Hexagonal Y2Fe3Co5B2 from first principles

The starting structure is that of Y4Co16B3C (P-6m2), with the Co on one of its sites replaced by Fe, and C replaced by B.

Method
VASP relaxed the atoms and the lattice in PBE, with PBE PAW potentials (B, Fe_pv, Co, Y_sv), a 520 eV cutoff, Gaussian smearing of 0.1 eV and 6×6×2 k-points along the computed cell's own vectors. The spins are collinear and spin–orbit coupling is left out, so no moment has an orbital part. An atom's moment is the part within a sphere round it, so the atoms' moments needn't add up to the cell's. In a test, such moments on V to Ni lay typically 0.2 to 0.4 μB from measured ordered moments.

Computing times, on virtual CPUs of a shared server
Method | k-points | Work | Runs | Total CPU time
PBE (VASP) | 6×6×2 | 1 cell of 24 atoms, relaxed | 3 | 3 h
A total includes any relaxation, mostly from another method's geometry, and further runs for band edges, spin states, other properties or references, whose cells and meshes can differ.

The PBE formation energy is against the pure elements, each relaxed by the same method, and has no fitted corrections. In a test on known compounds, such values lay typically 0.05 eV per atom from measured enthalpies, and over 0.18 in one case of ten. It doesn't show whether the crystal is stable against other compounds.

Structure
The crystal is hexagonal (P6/mmm). Its 24-atom cell in POSCAR format:
Y2Fe3Co5B2
1.0
5.0186 0 0
-2.5093 4.3463 0
0 0 13.839
B Fe Co Y
4 6 10 4
Direct
0.6667 0.3333 0
0 0 0.5
0 0 0
0.6667 0.3333 0.5
0.3333 0.1667 0.6092
0.8333 0.1667 0.6092
0.8333 0.6667 0.6092
0.3333 0.1667 0.3908
0.8333 0.1667 0.3908
0.8333 0.6667 0.3908
0.3333 0.1667 0.1043
0.8333 0.1667 0.1043
0.8333 0.6667 0.1043
0.3333 0.1667 0.8957
0.8333 0.1667 0.8957
0.8333 0.6667 0.8957
0.6667 0.3333 0.7518
0.6667 0.3333 0.2482
0 0 0.7518
0 0 0.2482
0.3333 0.6667 0.7544
0.3333 0.6667 0.2456
0.3333 0.6667 0.5
0.3333 0.6667 0

Spin moments in μB, in the same order of atoms:
PBE: −0.04 −0.12 −0.04 −0.12 1.96 1.96 1.96 1.96 1.96 1.96 0.79 0.79 0.79 0.79 0.79 0.79 1.63 1.63 1.63 1.63 −0.24 −0.24 −0.35 −0.18

Results
Net spin moment of the 24-atom cell: PBE gives 21.11 μB
Formation energy: PBE gives −0.274 eV/atom
Volume: PBE gives 12.58 Å³ per atom

In PBE the state given has antiparallel spins that don't cancel, and no gap or one of under 0.1 eV. Its spins started with sizes of 3 μB on Fe and 2.5 μB on Co. The crystal was relaxed from a start with parallel spins. No other order was tried, so the true one is left open. The relaxation kept the symmetry of the atoms and their starting spins. Any distortions of under 0.02 Å were then averaged out. The crystal started in the space group P-6m2 and ended in P6/mmm.